Crystal record: Y2Au2Zn3 (C2/m)

The starting structure is a calculated one from the Alexandria database (agm003309890).

Our DFT code relaxed the cell in r2SCAN, with our DFT code's soft PAW datasets, plane waves to 500 eV, Gaussian smearing of 0.1 eV. A copy was also relaxed with the hybrid HSE06 (our DFT code), PBEsol (our DFT code) and the machine-learned potential PET-MAD-S 1.6.

Computing times, on virtual CPUs of a shared Intel Xeon server
Method | k-points | One run
r2SCAN (our DFT code) | 9×9×6 | 2.2 min on 2 CPUs
PBEsol (our DFT code) | 9×9×6 | 2.6 min on 1 CPU
r2SCAN+SOC (our DFT code) | 9×9×6 | 4.7 min on 2 CPUs
MS-PBEl (VASP) | 9×9×6 | not given
HSE06 (our DFT code) | 7×7×5 | 1.8 min on 6 CPUs
HSE12 (our DFT code) | 7×7×5 | 1.9 min on 6 CPUs
PET-MAD-S 1.6 | n/a | under 1 s on 1 CPU
One run is the wall time to compute the 7-atom cell from scratch, at fixed geometry with those k-points, plus any analysis of its bands, orbitals and charges, which differs between methods.

HSE06 tends to make a metal's bands too wide and its moments too large, so a GGA is often nearer to measurement. The density of states is a broadened average over interpolated bands, and can be 20% or more from the value at the Fermi level itself.

data_Y2Au2Zn3
_symmetry_space_group_name_H-M 'C2/m'
_symmetry_Int_Tables_number 12
_cell_length_a 9.898
_cell_length_b 4.483
_cell_length_c 6.559
_cell_angle_alpha 90
_cell_angle_beta 109.97
_cell_angle_gamma 90
loop_
_atom_site_label
_atom_site_fract_x
_atom_site_fract_y
_atom_site_fract_z
Zn1 0 0 0
Zn2 0.0988 0 0.4204
Y1 0.3532 0 0.2317
Au1 0.6548 0 0.2327

Formation energy (eV/atom): r2SCAN gives −0.642, HSE06 gives −0.622, PBEsol gives −0.605, PET-MAD-S 1.6 gives −0.647
Volume per atom (Å³): r2SCAN gives 19.54, HSE06 gives 19.91, PBEsol gives 19.01, PET-MAD-S 1.6 gives 19.58
Bulk modulus (GPa): PET-MAD-S 1.6 gives 88
Density of states within 0.4 eV of E_F (states/eV per atom): r2SCAN gives 0.53, HSE06 gives 0.44, PBEsol gives 0.57

It has no band gap in r2SCAN. It has none in HSE06 or HSE12 either.

At 0 K, PET-MAD-S 1.6 finds no imaginary vibration in a supercell of 56 atoms.